Relaxed structures: Li3AgLu4Te8

In Li3AgLu4Te8, every Te atom was replaced by S or Se. Each began in the structure of Li3AgLu4Te8, and the atoms and the lattice relaxed within its symmetry.

Li3AgLu4Te8 (P-3m1), relaxed in r2SCAN (VASP):
{"group": "P-3m1", "cell": {"a": 8.528, "c": 7.067}, "sites": [["Ag", "1a", 0, 0, 0], ["Li", "3e", 0, 0.5, 0], ["Lu", "1b", 0, 0, 0.5], ["Lu", "3f", 0, 0.5, 0.5], ["Te", "2d", "1/3", "2/3", 0.2486], ["Te", "6i", 0.1677, 0.3354, 0.7501]]}

Li3AgLu4Te8 (P-3m1), relaxed in optPBE-vdW (VASP):
{"group": "P-3m1", "cell": {"a": 8.572, "c": 7.1}, "sites": [["Ag", "1a", 0, 0, 0], ["Li", "3e", 0, 0.5, 0], ["Lu", "1b", 0, 0, 0.5], ["Lu", "3f", 0, 0.5, 0.5], ["Te", "2d", "1/3", "2/3", 0.2468], ["Te", "6i", 0.1681, 0.3363, 0.7507]]}

Li3AgLu4Te8 (P-3m1), relaxed in LDA (GPAW):
{"group": "P-3m1", "cell": {"a": 8.291, "c": 6.824}, "sites": [["Ag", "1a", 0, 0, 0], ["Li", "3e", 0, 0.5, 0], ["Lu", "1b", 0, 0, 0.5], ["Lu", "3f", 0, 0.5, 0.5], ["Te", "2d", "1/3", "2/3", 0.757], ["Te", "6i", 0.1677, 0.3353, 0.2439]]}

Li3AgLu4S8 (P-3m1), relaxed in PBEsol (VASP):
{"group": "P-3m1", "cell": {"a": 7.485, "c": 6.33}, "sites": [["Ag", "1a", 0, 0, 0], ["Li", "3e", 0, 0.5, 0], ["Lu", "1b", 0, 0, 0.5], ["Lu", "3f", 0, 0.5, 0.5], ["S", "2d", "1/3", "2/3", 0.7472], ["S", "6i", 0.1683, 0.3366, 0.2563]]}

Li3AgLu4S8 (P-3m1), relaxed in optPBE-vdW (VASP):
{"group": "P-3m1", "cell": {"a": 7.626, "c": 6.451}, "sites": [["Ag", "1a", 0, 0, 0], ["Li", "3e", 0, 0.5, 0], ["Lu", "1b", 0, 0, 0.5], ["Lu", "3f", 0, 0.5, 0.5], ["S", "2d", "1/3", "2/3", 0.254], ["S", "6i", 0.169, 0.338, 0.7401]]}

Li3AgLu4S8 (P-3m1), relaxed in LDA (GPAW):
{"group": "P-3m1", "cell": {"a": 7.405, "c": 6.24}, "sites": [["Ag", "1a", 0, 0, 0], ["Li", "3e", 0, 0.5, 0], ["Lu", "1b", 0, 0, 0.5], ["Lu", "3f", 0, 0.5, 0.5], ["S", "2d", "1/3", "2/3", 0.7489], ["S", "6i", 0.1684, 0.3367, 0.2547]]}

Li3AgLu4Se8 (P-3m1), relaxed in optPBE-vdW (VASP):
{"group": "P-3m1", "cell": {"a": 7.975, "c": 6.707}, "sites": [["Ag", "1a", 0, 0, 0], ["Li", "3e", 0, 0.5, 0], ["Lu", "1b", 0, 0, 0.5], ["Lu", "3f", 0, 0.5, 0.5], ["Se", "2d", "1/3", "2/3", 0.2506], ["Se", "6i", 0.1689, 0.3377, 0.7445]]}

Li3AgLu4Se8 (P-3m1), relaxed in LDA (GPAW):
{"group": "P-3m1", "cell": {"a": 7.73, "c": 6.467}, "sites": [["Ag", "1a", 0, 0, 0], ["Li", "3e", 0, 0.5, 0], ["Lu", "1b", 0, 0, 0.5], ["Lu", "3f", 0, 0.5, 0.5], ["Se", "2d", "1/3", "2/3", 0.2475], ["Se", "6i", 0.1684, 0.3367, 0.7495]]}
